Relaxed structures from a DFT study of B on Se's site in As2Se3 (P21/c)

They can include metastable forms and reference structures, such as a clean host or a free molecule. Learned potentials proposed many of the starting structures, and made any amorphous part.

A periodic cell (As24BSe35, charge -3), relaxed in r2SCAN+rVV10:
60
Lattice="0 9.9959 0 0.1042 0 12.0943 12.9675 0 0.0064" pbc="T T T"
As 3.601 6.688 0.011
As 8.168 6.721 0.077
As 12.465 6.721 0.206
Se 4.311 8.704 1.133
Se 8.668 8.774 1.187
Se 0.151 8.723 1.329
Se 2.077 1.944 1.504
Se 6.331 1.963 1.475
Se 10.654 1.995 1.514
Se 6.521 5.823 1.71
Se 2.195 5.671 1.929
Se 10.871 5.836 1.858
As 5.942 7.928 2.735
As 10.213 7.935 2.863
As 1.647 7.762 2.997
As 4.855 3.048 3.151
As 0.771 3.107 3.222
As 9.298 3.108 3.232
Se 4.401 0.883 4.246
Se 8.657 1.004 4.202
Se 0.206 0.891 4.36
Se 8.742 6.927 4.511
Se 4.613 7.027 4.568
Se 0.166 6.861 4.7
Se 2.378 3.839 4.773
Se 6.427 3.861 4.797
Se 10.895 3.807 4.923
As 11.57 1.709 5.949
As 7.085 1.824 5.882
As 2.929 1.64 5.984
As 10.23 8.146 6.016
As 5.95 8.444 6.116
As 1.547 8.17 6.272
Se 6.57 6.294 7.153
Se 2.231 6.104 7.381
Se 12.911 3.039 7.542
Se 4.301 3.057 7.509
Se 8.487 3.066 7.476
Se 4.247 9.267 7.563
Se 9.117 9.529 7.635
Se 12.914 9.031 7.889
B 9.769 7.649 7.985
As 11.636 7.114 8.717
As 8.316 6.386 8.768
As 3.805 6.934 8.947
As 2.903 2.025 9.198
As 7.114 2.02 9.211
As 11.554 1.985 9.265
Se 2.315 4.111 10.289
Se 6.542 4.078 10.328
Se 10.949 4.064 10.33
Se 7.115 7.83 10.368
Se 2.334 7.941 10.581
Se 4.417 1.109 10.849
Se 8.717 1.146 10.835
Se 0.149 1.143 10.906
Se 11.102 8.013 10.867
As 5.019 3.136 11.977
As 0.816 3.169 12.009
As 9.366 3.164 11.964

A periodic cell (As24BSe35, charge -1), relaxed in r2SCAN+rVV10:
60
Lattice="0 9.9959 0 0.1042 0 12.0943 12.9675 0 0.0064" pbc="T T T"
As 8.236 6.68 0.099
As 3.859 6.76 0.112
As 12.519 6.743 0.175
Se 0.241 8.783 1.227
Se 4.507 8.8 1.158
Se 8.733 8.766 1.153
Se 1.939 1.98 1.49
Se 6.264 1.981 1.478
Se 10.579 2.036 1.514
Se 6.591 5.864 1.773
Se 2.389 5.868 1.859
Se 10.994 5.873 1.876
As 6.102 7.982 2.819
As 10.269 7.966 2.848
As 1.802 7.973 2.888
As 0.553 3.043 3.192
As 4.835 2.985 3.176
As 9.193 3.149 3.208
Se 4.25 0.877 4.205
Se 8.648 1.02 4.193
Se 12.877 0.956 4.212
Se 8.795 6.916 4.471
Se 0.354 6.977 4.587
Se 4.701 7.059 4.601
Se 6.373 3.808 4.838
Se 2.114 3.804 4.878
Se 10.751 3.895 4.935
As 2.741 1.737 5.915
As 7.08 1.778 5.889
As 11.388 1.807 5.946
As 10.274 8.097 6.011
As 6.142 8.284 6.206
As 1.618 8.209 6.279
Se 6.712 6.144 7.149
Se 2.345 6.176 7.289
Se 4.15 2.945 7.524
Se 8.435 3.017 7.516
Se 12.807 3.034 7.538
Se 9.127 9.454 7.624
Se 12.952 9.023 7.866
Se 4.578 9.069 7.909
B 9.828 7.586 7.981
As 11.704 7.091 8.705
As 8.414 6.308 8.814
As 3.959 6.949 8.896
As 2.742 1.913 9.233
As 7.065 1.965 9.241
As 11.438 1.962 9.248
Se 2.174 4.032 10.242
Se 6.452 4.043 10.303
Se 10.903 4.059 10.31
Se 7.183 7.773 10.372
Se 2.514 7.928 10.599
Se 11.142 8.012 10.838
Se 4.291 1.109 10.909
Se 12.997 1.132 10.917
Se 8.666 1.154 10.876
As 0.657 3.189 11.957
As 4.929 3.158 11.968
As 9.314 3.205 11.95

A periodic cell (As24BSe35, charge +1), relaxed in r2SCAN+rVV10:
60
Lattice="0 9.9959 0 0.1042 0 12.0943 12.9675 0 0.0064" pbc="T T T"
As 12.522 6.578 0.117
As 8.008 6.693 0.142
As 3.726 6.665 0.193
Se 0.178 8.713 1.104
Se 8.647 8.769 1.116
Se 4.189 8.77 1.279
Se 1.927 1.969 1.475
Se 6.283 2.004 1.498
Se 10.558 2.052 1.515
Se 10.94 5.814 1.801
Se 2.217 5.829 1.945
Se 6.482 5.919 1.889
As 10.348 8.001 2.61
As 1.696 8.029 2.807
As 5.899 8.041 2.873
As 0.529 3.016 3.179
As 4.858 3.012 3.207
As 9.197 3.154 3.236
Se 4.278 0.898 4.217
Se 12.849 0.923 4.172
Se 8.648 1.021 4.209
Se 9.231 7.032 4.559
Se 4.571 7.054 4.66
Se 0.119 6.915 4.765
Se 2.097 3.768 4.858
Se 6.387 3.834 4.893
Se 10.768 3.887 4.958
As 11.025 8.289 5.505
As 2.729 1.725 5.921
As 7.123 1.806 5.932
As 11.369 1.782 5.917
As 5.973 8.316 6.229
As 1.61 8.171 6.287
Se 6.782 6.276 7.179
Se 2.292 6.113 7.257
Se 4.136 2.915 7.529
Se 8.496 3.037 7.547
Se 12.811 2.959 7.531
B 11.007 8.017 7.521
Se 12.904 8.928 8.033
Se 4.43 9.037 7.968
Se 9.312 9.01 8.052
As 12.029 6.727 8.751
As 3.904 6.862 8.903
As 8.298 6.954 8.911
As 7.101 1.969 9.245
As 11.379 1.954 9.23
As 2.762 1.885 9.265
Se 2.145 3.999 10.236
Se 6.468 4.068 10.243
Se 10.839 4.06 10.267
Se 2.464 7.831 10.631
Se 6.788 7.916 10.563
Se 11.112 7.761 10.716
Se 4.349 1.138 10.934
Se 12.913 1.13 10.917
Se 8.656 1.193 10.924
As 0.626 3.165 11.956
As 4.977 3.198 11.972
As 9.276 3.242 11.98

A periodic cell (As24BSe35, atomic moments summing to 0.6 μB), relaxed in r2SCAN+rVV10:
60
Lattice="0 9.9959 0 0.1042 0 12.0943 12.9675 0 0.0064" pbc="T T T"
As 3.851 6.743 0.125
As 8.249 6.699 0.152
As 12.528 6.733 0.162
Se 0.23 8.786 1.206
Se 4.496 8.793 1.164
Se 8.77 8.793 1.176
Se 1.943 1.98 1.491
Se 6.269 1.992 1.486
Se 10.586 2.048 1.517
Se 6.624 5.88 1.814
Se 2.361 5.861 1.858
Se 11 5.878 1.865
As 6.089 8.004 2.826
As 10.336 7.99 2.835
As 1.778 7.971 2.879
As 0.558 3.039 3.199
As 4.837 2.996 3.185
As 9.205 3.156 3.217
Se 4.271 0.884 4.206
Se 8.647 1.029 4.193
Se 12.88 0.951 4.214
Se 8.859 6.956 4.472
Se 0.335 6.958 4.584
Se 4.688 7.06 4.605
Se 6.378 3.833 4.849
Se 2.124 3.795 4.88
Se 10.766 3.907 4.944
As 2.748 1.728 5.918
As 7.075 1.8 5.884
As 11.4 1.821 5.945
As 10.33 8.124 5.997
As 6.104 8.273 6.206
As 1.608 8.19 6.265
Se 6.773 6.155 7.149
Se 2.34 6.161 7.281
Se 4.151 2.936 7.529
Se 8.445 3.003 7.533
Se 12.822 3.026 7.541
Se 9.074 9.408 7.605
Se 4.576 9.046 7.919
Se 12.957 9.009 7.874
B 9.859 7.626 7.991
As 11.739 7.068 8.708
As 8.38 6.405 8.888
As 3.945 6.925 8.9
As 2.748 1.906 9.244
As 11.448 1.954 9.241
As 7.052 1.956 9.251
Se 2.174 4.025 10.244
Se 6.452 4.041 10.291
Se 10.865 4.046 10.283
Se 7.137 7.809 10.44
Se 2.519 7.911 10.604
Se 11.14 8.013 10.822
Se 4.303 1.112 10.923
Se 8.645 1.146 10.895
Se 12.985 1.14 10.924
As 0.661 3.195 11.963
As 4.935 3.164 11.978
As 9.303 3.198 11.957

A periodic cell (As24BSe35, charge -3), relaxed in r2SCAN+rVV10:
60
Lattice="0 9.9959 0 0.1042 0 12.0943 12.9675 0 0.0064" pbc="T T T"
As 3.559 6.653 0.231
As 8.081 6.673 0.205
As 12.76 6.82 0.534
Se 4.353 8.737 1.172
Se 8.726 8.733 1.22
Se 2.129 2.027 1.317
Se 12.697 9.105 1.322
Se 10.579 1.915 1.405
Se 6.268 2.036 1.456
Se 1.911 5.99 1.821
Se 6.519 5.881 1.909
Se 11.07 5.899 2.077
As 5.902 8.032 2.851
As 10.28 8.011 2.938
As 0.62 2.827 3.075
As 9.258 2.915 3.191
As 4.802 3.033 3.16
As 1.134 9.298 3.317
Se 8.46 0.83 4.146
Se 4.235 0.879 4.059
B 0.594 1.114 4.269
Se 8.881 6.93 4.646
Se 4.47 7.077 4.59
Se 0.163 7.477 4.681
Se 10.903 3.458 4.835
Se 2.11 3.793 4.765
Se 6.437 3.814 4.783
As 2.308 1.502 5.517
As 11.914 1.341 5.576
As 6.99 1.766 5.87
As 5.962 8.2 6.206
As 10.294 8.17 6.235
As 1.615 8.347 6.396
Se 2.316 6.206 7.219
Se 10.894 6.109 7.3
Se 6.596 6.154 7.271
Se 12.887 2.759 7.379
Se 8.522 2.891 7.426
Se 4.402 3.216 7.535
Se 8.714 9.056 7.912
Se 4.489 9.06 7.953
Se 0.082 9.008 8.137
As 3.87 6.918 8.938
As 8.214 6.953 8.937
As 2.979 2.118 9.004
As 12.389 6.868 9.091
As 11.5 1.846 9.175
As 6.995 2.067 9.159
Se 10.862 3.98 10.153
Se 2.262 4.145 10.176
Se 6.665 4.159 10.307
Se 2.454 7.974 10.642
Se 6.782 7.889 10.701
Se 10.997 7.873 10.714
Se 8.595 1.144 10.825
Se 0.154 1.212 10.843
Se 4.442 1.24 10.811
As 9.31 3.157 11.864
As 0.792 3.297 11.901
As 5.016 3.261 11.917

A periodic cell (As24BSe35, charge -1), relaxed in r2SCAN+rVV10:
60
Lattice="0 9.9959 0 0.1042 0 12.0943 12.9675 0 0.0064" pbc="T T T"
As 3.804 6.698 0.117
As 8.124 6.744 0.139
As 12.451 6.781 0.163
Se 4.453 8.76 1.142
Se 0.169 8.838 1.185
Se 8.753 8.815 1.162
Se 1.954 1.982 1.391
Se 10.585 1.916 1.527
Se 6.183 2.019 1.545
Se 2.283 5.882 1.842
Se 6.618 5.894 1.864
Se 10.94 5.946 1.88
As 1.724 8.01 2.84
As 6.009 8.014 2.836
As 10.311 8.063 2.852
As 0.434 2.961 2.993
As 4.726 2.981 3.233
As 9.192 2.942 3.259
Se 4.075 0.79 4.007
Se 8.527 0.847 4.255
Se 0.296 7.027 4.561
Se 4.619 6.992 4.568
Se 8.946 7.011 4.578
B 0.579 1.876 4.703
Se 10.746 3.734 4.891
Se 6.34 3.763 4.854
Se 1.832 3.646 4.954
As 2.311 1.324 5.619
As 11.8 1.742 5.806
As 6.993 1.743 5.936
As 1.719 8.166 6.196
As 6.018 8.228 6.176
As 10.353 8.238 6.181
Se 2.434 6.104 7.199
Se 6.69 6.169 7.208
Se 10.981 6.163 7.223
Se 8.422 2.946 7.522
Se 12.763 2.963 7.646
Se 4.427 3.16 7.664
Se 0.247 9.015 7.927
Se 4.491 9.046 7.884
Se 8.836 9.068 7.902
As 3.972 6.902 8.896
As 12.559 6.901 8.899
As 8.237 6.954 8.897
As 2.944 2.076 9.086
As 6.884 2.106 9.234
As 11.304 1.943 9.291
Se 2.182 4.104 10.218
Se 10.729 4.053 10.307
Se 6.59 4.179 10.423
Se 2.538 7.934 10.596
Se 6.83 7.964 10.618
Se 11.173 7.966 10.608
Se 4.357 1.221 10.912
Se 8.54 1.171 10.907
Se 12.947 1.181 10.899
As 0.674 3.248 11.886
As 9.23 3.149 12.017
As 4.943 3.254 11.997

A periodic cell (As24BSe35, charge -2, atomic moments summing to 0.6 μB), relaxed in r2SCAN+rVV10:
60
Lattice="0 9.9959 0 0.1042 0 12.0943 12.9675 0 0.0064" pbc="T T T"
As 3.787 6.669 0.119
As 8.139 6.738 0.13
As 12.47 6.795 0.134
Se 4.509 8.745 1.098
Se 8.739 8.826 1.137
Se 0.177 8.878 1.111
Se 1.991 1.92 1.398
Se 10.469 1.928 1.513
Se 6.111 2.018 1.592
Se 2.252 5.939 1.851
Se 6.65 5.877 1.864
Se 10.954 5.981 1.863
As 6.019 8.002 2.826
As 1.741 8.123 2.8
As 10.326 8.101 2.821
As 0.437 2.876 3.008
As 4.582 2.984 3.279
As 9.187 2.97 3.303
Se 4.043 0.752 4.078
Se 8.517 0.877 4.287
Se 4.598 6.988 4.547
Se 0.282 7.295 4.535
Se 8.982 7.074 4.577
Se 1.731 3.958 4.704
B 0.846 2.081 4.866
Se 6.25 3.762 4.857
Se 10.81 3.768 4.868
As 2.303 0.988 5.736
As 6.92 1.738 5.927
As 11.988 1.874 5.852
As 5.998 8.201 6.173
As 1.83 8.255 6.2
As 10.357 8.328 6.191
Se 2.349 5.966 7.236
Se 6.738 6.139 7.17
Se 11.049 6.241 7.165
Se 8.341 2.941 7.516
Se 4.372 3.04 7.622
Se 12.772 3.115 7.747
Se 4.461 8.936 7.887
Se 0.333 9.093 7.929
Se 8.809 9.097 7.912
As 3.908 6.744 8.848
As 8.27 6.94 8.864
As 12.632 6.948 8.855
As 2.88 2.025 9.085
As 6.802 2.087 9.22
As 11.257 2.058 9.301
Se 2.177 4.069 10.262
Se 6.475 4.145 10.416
Se 10.651 4.12 10.384
Se 2.546 7.871 10.569
Se 6.833 7.909 10.584
Se 11.197 7.976 10.572
Se 4.324 1.163 10.894
Se 8.489 1.176 10.884
Se 12.856 1.196 10.904
As 0.688 3.2 11.94
As 9.103 3.149 12.038
As 4.862 3.192 12.019

A periodic cell (As24BSe35, charge -3), relaxed in r2SCAN+rVV10:
60
Lattice="0 9.9959 0 0.1042 0 12.0943 12.9675 0 0.0064" pbc="T T T"
As 7.878 6.691 0.127
As 12.425 6.799 0.099
As 3.556 6.701 0.252
Se 8.544 8.719 1.183
Se 12.947 8.823 1.241
Se 4.234 8.748 1.324
Se 6.316 1.966 1.465
Se 10.651 2.021 1.465
Se 1.995 2.076 1.468
Se 10.851 5.851 1.708
Se 6.439 5.839 1.913
Se 1.949 5.869 1.851
As 10.275 7.961 2.677
As 5.831 7.947 2.933
As 4.903 3.011 3.169
As 9.261 3.035 3.195
As 0.629 3.184 3.168
As 1.183 8.024 3.212
Se 4.247 0.912 4.186
Se 8.685 0.888 4.152
Se 0.098 0.968 4.153
Se 9.141 6.948 4.54
Se 4.485 6.944 4.675
Se 2.206 3.885 4.838
B 12.928 7.744 4.771
Se 6.47 3.756 4.865
Se 10.802 3.785 4.904
As 11.119 7.973 5.692
As 7.13 1.662 5.861
As 11.505 1.687 5.886
As 2.763 1.775 5.917
As 1.455 8.278 6.058
As 5.957 8.191 6.23
Se 2.126 6.161 7.305
Se 6.645 6.185 7.305
Se 10.997 6.169 7.328
Se 8.514 2.835 7.491
Se 4.245 2.943 7.511
Se 12.888 2.929 7.501
Se 4.41 9.051 7.906
Se 8.562 9.332 7.941
Se 0.179 9.142 7.991
As 3.725 6.92 8.886
As 8.15 7.24 8.922
As 12.533 7.014 8.958
As 7.238 1.606 9.183
As 2.824 1.944 9.232
As 11.495 1.918 9.233
Se 6.644 3.924 10.21
Se 2.251 4.096 10.202
Se 10.839 4.057 10.199
Se 11.062 8.019 10.647
Se 6.561 7.927 10.708
Se 2.41 8.002 10.674
Se 8.848 1.082 10.899
Se 4.346 1.156 10.933
Se 13.055 1.23 10.942
As 5.096 3.232 11.897
As 9.311 3.204 11.913
As 0.755 3.323 11.96

A periodic cell (As24BSe35, charge -1), relaxed in r2SCAN+rVV10:
60
Lattice="0 9.9959 0 0.1042 0 12.0943 12.9675 0 0.0064" pbc="T T T"
As 8.094 6.659 0.039
As 3.781 6.886 0.148
As 12.265 7.39 0.124
Se 8.777 8.708 1.026
Se 4.686 8.888 1.121
Se 11.013 5.707 1.302
Se 10.494 1.94 1.439
Se 1.89 2.092 1.436
Se 6.157 2.128 1.418
Se 1.982 6.325 1.741
Se 6.601 5.838 1.792
As 10.754 7.884 2.197
As 6.183 7.98 2.803
As 9.1 3.01 3.147
As 0.448 3.081 3.141
As 4.775 3.169 3.139
As 2.604 8 3.332
Se 8.439 0.896 4.121
Se 12.909 0.921 4.112
Se 4.188 1.062 4.159
Se 12.618 6.786 4.35
Se 8.994 6.833 4.355
Se 4.527 7.018 4.393
Se 6.381 3.893 4.801
Se 1.96 3.963 4.819
B 1.233 7.686 4.821
Se 10.632 3.748 4.859
As 10.639 7.755 5.733
As 11.328 1.644 5.824
As 6.974 1.813 5.836
As 2.668 1.926 5.863
As 6.531 8.5 6.423
As 1.863 8.66 6.486
Se 6.62 6.222 7.175
Se 2.454 6.476 7.211
Se 10.751 5.995 7.347
Se 12.703 2.811 7.488
Se 8.433 2.939 7.463
Se 4.067 3.117 7.491
Se 8.587 9.029 7.739
Se 12.859 9.107 7.844
Se 4.865 9.226 8.063
As 8.236 6.936 8.897
As 12.374 6.988 8.87
As 4.147 7.074 8.884
As 11.363 1.767 9.244
As 2.691 2.02 9.194
As 6.988 1.965 9.174
Se 10.778 3.917 10.184
Se 2.015 4.116 10.178
Se 6.471 4.12 10.165
Se 10.872 8.109 10.415
Se 2.64 8.094 10.546
Se 6.744 7.902 10.639
Se 8.495 1.115 10.861
Se 4.254 1.294 10.891
Se 12.963 1.088 10.96
As 0.541 3.218 11.907
As 9.222 3.151 11.893
As 4.905 3.374 11.88

A periodic cell (As24BSe35, charge +1), relaxed in r2SCAN+rVV10:
60
Lattice="0 9.9959 0 0.1042 0 12.0943 12.9675 0 0.0064" pbc="T T T"
As 8.159 6.743 0.144
As 12.565 6.704 0.341
Se 0.425 8.784 1.228
Se 8.761 8.823 1.192
Se 4.176 8.679 1.254
Se 6.35 1.947 1.421
Se 1.95 2.003 1.407
Se 10.613 2.152 1.443
Se 2.46 5.723 1.699
Se 6.601 5.858 1.821
Se 11.093 6.013 2.109
As 2.203 7.942 2.62
As 6.054 7.917 2.87
As 10.371 8.168 2.878
As 4.875 2.929 3.11
As 0.559 3.075 3.1
As 9.247 3.294 3.127
Se 8.675 1.139 4.043
Se 4.313 0.811 4.128
Se 12.804 0.996 4.073
Se 4.699 6.936 4.593
Se 9.053 7.209 4.681
Se 2.165 3.747 4.767
Se 6.344 3.791 4.832
Se 10.803 4.021 4.83
As 2.73 1.665 5.81
As 7.153 1.769 5.821
As 11.348 1.888 5.812
As 10.193 8.929 6.013
As 0.757 8.171 6.092
As 6.058 8.238 6.184
B 11.738 7.783 6.743
Se 1.823 6.2 6.985
Se 6.77 6.173 7.204
Se 4.137 2.869 7.424
Se 12.89 2.833 7.477
Se 8.519 2.983 7.462
Se 11.084 6.036 7.485
Se 4.368 8.988 7.747
Se 8.809 9.128 7.984
Se 12.82 8.898 8.226
As 3.613 6.848 8.504
As 8.348 6.913 8.871
As 2.801 1.84 9.192
As 7.134 1.934 9.178
As 11.416 1.919 9.184
As 12.584 6.592 9.27
Se 2.242 3.984 10.15
Se 6.505 4.032 10.178
Se 10.857 4.054 10.181
Se 2.536 7.86 10.475
Se 6.839 7.912 10.645
Se 4.406 1.102 10.858
Se 12.943 1.121 10.898
Se 8.697 1.197 10.88
Se 11.181 7.813 10.865
As 0.675 3.185 11.86
As 5.037 3.153 11.907
As 9.312 3.273 11.901
As 3.993 6.612 11.976

A periodic cell (As24BSe35, charge +3), relaxed in r2SCAN+rVV10:
60
Lattice="0 9.9959 0 0.1042 0 12.0943 12.9675 0 0.0064" pbc="T T T"
As 3.789 6.722 0.042
As 12.657 6.832 0.026
As 8.198 6.857 0.077
Se 0.336 8.856 1.198
Se 8.862 8.873 1.151
Se 10.338 2.047 1.409
Se 4.076 8.785 1.4
Se 6.335 2.006 1.561
Se 11.017 5.929 1.629
Se 1.676 2.347 1.677
Se 6.584 5.98 1.726
Se 2.345 5.814 1.788
As 2.01 8.019 2.7
As 10.452 7.974 2.731
As 6.021 8.021 2.837
As 8.715 2.892 2.924
As 12.831 3.21 3.106
As 4.816 2.966 3.264
Se 12.8 1.027 4.18
Se 4.292 0.824 4.251
Se 8.651 0.922 4.272
Se 9.067 6.905 4.466
Se 4.722 6.966 4.583
Se 0.834 4.764 4.774
Se 6.36 3.771 4.927
Se 10.512 3.775 5.095
As 11.241 1.612 5.898
As 2.674 1.665 5.877
As 7.028 1.737 5.98
B 12.213 4.586 6.019
As 10.594 8.014 5.98
As 6.13 8.2 6.122
As 2.376 9.089 6.346
Se 2.382 6.17 7.149
Se 6.721 6.189 7.232
Se 11.416 6.066 7.266
Se 12.789 3.036 7.393
Se 4.131 2.767 7.563
Se 8.391 2.967 7.576
Se 9.23 8.93 7.759
Se 4.399 9.098 7.803
Se 0.608 9.391 7.957
As 3.884 6.816 8.776
As 0.292 7.126 8.767
As 8.359 6.939 8.852
As 6.976 1.922 9.255
As 11.241 2.107 9.313
As 2.763 1.958 9.371
Se 6.415 4.062 10.229
Se 10.744 4.267 10.21
Se 2.275 4.122 10.347
Se 11.482 8.014 10.444
Se 6.983 8.081 10.495
Se 2.549 7.997 10.556
Se 8.678 1.242 10.866
Se 12.846 1.361 10.955
Se 4.327 1.165 11.083
As 9.173 3.382 11.833
As 4.966 3.269 11.997
As 0.563 3.434 11.954

A periodic cell (As24BSe35, charge -2, atomic moments summing to 0.5 μB), relaxed in r2SCAN+rVV10:
60
Lattice="0 9.9959 0 0.1042 0 12.0943 12.9675 0 0.0064" pbc="T T T"
As 3.764 6.887 0.138
As 12.255 7.406 0.119
Se 8.751 8.705 1.015
Se 4.688 8.875 1.131
Se 11.002 5.71 1.295
Se 10.485 1.954 1.45
Se 1.893 2.082 1.448
Se 6.194 2.121 1.429
Se 1.963 6.319 1.728
Se 6.61 5.81 1.792
As 10.727 7.888 2.184
As 6.166 7.949 2.818
As 9.054 3.011 3.156
As 0.461 3.078 3.156
As 4.849 3.207 3.164
As 2.577 8.011 3.321
Se 8.456 0.856 4.14
Se 12.898 0.922 4.124
Se 4.244 1.051 4.199
Se 8.971 6.841 4.374
Se 12.597 6.793 4.352
Se 4.48 7.027 4.383
Se 1.986 3.941 4.825
Se 6.436 3.935 4.765
B 1.218 7.687 4.815
Se 10.612 3.746 4.852
As 11.306 1.646 5.83
As 6.975 1.704 5.848
As 10.604 7.773 5.753
As 2.717 1.9 5.87
As 6.568 8.608 6.394
As 1.864 8.652 6.48
Se 6.57 6.192 7.217
Se 2.465 6.475 7.215
Se 8.452 2.891 7.45
Se 10.745 5.997 7.351
Se 12.701 2.811 7.486
Se 4.1 3.117 7.501
Se 8.554 9.065 7.706
Se 12.857 9.107 7.845
Se 4.866 9.268 8.026
As 8.175 6.88 8.865
As 12.357 6.998 8.878
As 4.204 7.088 8.852
As 11.361 1.775 9.247
As 2.718 2.032 9.206
As 7.001 1.98 9.163
Se 10.787 3.923 10.192
Se 2.03 4.126 10.191
Se 6.475 4.139 10.164
Se 10.854 8.116 10.423
Se 2.644 8.098 10.537
Se 6.721 7.914 10.609
Se 8.503 1.116 10.854
Se 4.259 1.285 10.91
Se 12.976 1.087 10.955
As 9.22 3.149 11.895
As 0.554 3.212 11.914
As 4.943 3.361 11.901
As 8.161 6.665 12.096

A periodic cell (As24BSe35, atomic moments summing to 0.5 μB), relaxed in r2SCAN+rVV10:
60
Lattice="0 9.9959 0 0.1042 0 12.0943 12.9675 0 0.0064" pbc="T T T"
As 8.168 6.761 0.12
As 12.531 6.691 0.315
Se 4.342 8.73 1.154
Se 8.783 8.827 1.183
Se 0.314 8.742 1.275
Se 1.948 1.978 1.411
Se 6.342 1.996 1.43
Se 10.597 2.137 1.45
Se 2.374 5.77 1.771
Se 6.61 5.893 1.803
Se 10.995 5.939 2.022
As 6.004 7.991 2.797
As 1.878 7.819 2.864
As 10.374 8.094 2.856
As 4.883 2.99 3.125
As 0.556 3.053 3.101
As 9.243 3.282 3.144
Se 4.322 0.86 4.121
Se 12.798 0.967 4.082
Se 8.643 1.133 4.061
Se 4.656 6.997 4.561
Se 9.056 7.172 4.676
Se 2.142 3.746 4.777
Se 6.364 3.841 4.842
Se 10.814 4.004 4.839
As 2.742 1.662 5.81
As 7.132 1.803 5.833
As 11.345 1.865 5.82
As 0.848 8.115 6.043
As 10.267 8.874 5.954
As 6.031 8.234 6.164
B 11.824 7.742 6.687
Se 1.917 6.178 7.028
Se 6.753 6.194 7.202
Se 4.127 2.878 7.434
Se 12.892 2.79 7.489
Se 8.515 3.003 7.473
Se 11.178 6.005 7.453
Se 4.378 9.016 7.767
Se 8.897 9.118 7.935
Se 12.876 8.898 8.167
As 3.638 6.899 8.6
As 8.377 6.924 8.842
As 2.803 1.832 9.2
As 7.123 1.943 9.18
As 11.415 1.883 9.197
As 12.647 6.626 9.241
Se 2.212 3.967 10.156
Se 10.865 4.028 10.18
Se 6.495 4.051 10.171
Se 2.518 7.911 10.535
Se 6.897 7.929 10.574
Se 11.183 7.81 10.807
Se 4.411 1.105 10.861
Se 12.939 1.101 10.92
Se 8.677 1.196 10.884
As 0.67 3.178 11.878
As 5.022 3.174 11.901
As 9.311 3.275 11.898
As 3.975 6.683 12.091

A periodic cell (As24BSe35, charge +2, atomic moments summing to 0.7 μB), relaxed in r2SCAN+rVV10:
60
Lattice="0 9.9959 0 0.1042 0 12.0943 12.9675 0 0.0064" pbc="T T T"
As 8.176 6.709 0.136
As 12.574 6.661 0.335
Se 4.162 8.675 1.232
Se 0.401 8.767 1.2
Se 8.826 8.788 1.164
Se 6.33 1.92 1.423
Se 1.956 1.987 1.407
Se 10.61 2.062 1.46
Se 2.443 5.725 1.7
Se 6.597 5.86 1.805
Se 11.098 5.948 2.104
As 2.193 7.964 2.598
As 6.04 7.931 2.837
As 10.415 8.12 2.856
As 4.872 2.926 3.114
As 0.559 3.053 3.092
As 9.205 3.148 3.137
Se 8.585 1.023 4.099
Se 12.841 0.981 4.113
Se 4.292 0.822 4.152
Se 4.686 6.959 4.568
Se 2.156 3.759 4.75
Se 9.03 7.213 4.661
Se 6.357 3.806 4.82
Se 10.734 3.915 4.852
As 2.728 1.704 5.837
As 7.081 1.792 5.872
As 11.424 1.866 5.873
As 10.176 8.876 6.001
As 0.849 8.184 6.064
As 6.007 8.271 6.169
B 11.839 7.792 6.711
Se 1.885 6.197 6.966
Se 6.741 6.213 7.185
Se 4.131 2.923 7.44
Se 11.112 6.088 7.434
Se 8.504 2.999 7.461
Se 12.892 2.951 7.508
Se 4.349 9.017 7.76
Se 8.833 9.171 7.971
Se 12.873 8.929 8.186
As 3.631 6.865 8.523
As 8.302 6.966 8.844
As 2.81 1.876 9.204
As 7.13 1.956 9.194
As 11.411 1.977 9.205
As 12.603 6.641 9.262
Se 2.231 4.01 10.174
Se 6.532 4.056 10.2
Se 10.847 4.088 10.229
Se 2.5 7.869 10.469
Se 6.86 7.91 10.635
Se 11.187 7.795 10.85
Se 4.408 1.109 10.856
Se 12.933 1.137 10.893
Se 8.71 1.183 10.873
As 0.677 3.183 11.877
As 5.047 3.158 11.908
As 9.309 3.233 11.941
As 3.944 6.593 11.967

A periodic cell (As24BSe35, charge +5), relaxed in r2SCAN+rVV10:
60
Lattice="0 9.9959 0 0.1042 0 12.0943 12.9675 0 0.0064" pbc="T T T"
As 3.749 6.656 0.067
As 8.06 6.87 0.055
As 12.549 6.752 0.246
Se 8.746 8.897 1.11
Se 0.302 8.826 1.244
Se 4.021 8.783 1.337
Se 1.969 2.005 1.386
Se 6.383 1.862 1.515
Se 10.378 2.107 1.458
Se 6.471 6.007 1.716
Se 2.323 5.788 1.806
Se 10.867 5.968 1.795
As 2.022 8.026 2.706
As 8.534 2.891 2.78
As 5.971 8.065 2.821
As 10.263 8.072 2.787
As 0.587 3.024 3.098
As 4.816 2.965 3.179
Se 4.252 0.861 4.224
Se 12.914 0.948 4.157
Se 8.683 1.003 4.211
Se 8.833 7.013 4.5
Se 4.691 6.979 4.554
Se 2.219 3.858 4.703
Se 6.367 3.827 4.817
Se 10.871 4.026 4.826
As 11.372 1.826 5.742
As 7.072 1.814 5.901
As 2.754 1.864 5.895
As 10.341 8.096 6.041
As 6.061 8.214 6.12
As 2.166 8.523 6.422
B 11.528 4.627 6.548
Se 2.374 6.208 7.095
Se 6.604 6.213 7.258
Se 12.701 3.263 7.416
Se 4.199 3.025 7.492
Se 8.479 3.051 7.456
Se 11.01 6.213 7.518
Se 4.254 9.051 7.783
Se 8.966 9.053 7.793
Se 0.416 9.231 7.925
As 3.894 6.84 8.862
As 8.174 7.038 8.913
As 0.127 7.181 9.135
As 7.154 1.96 9.155
As 2.857 2.026 9.261
As 11.22 2.1 9.35
Se 6.535 4.06 10.181
Se 2.322 4.133 10.312
Se 10.887 4.274 10.289
Se 2.442 7.992 10.541
Se 6.779 8.145 10.56
Se 11.432 8.06 10.653
Se 8.859 1.297 10.786
Se 4.426 1.166 10.898
Se 12.897 1.295 10.885
As 5.085 3.229 11.92
As 0.67 3.306 11.945
As 9.269 3.414 11.864
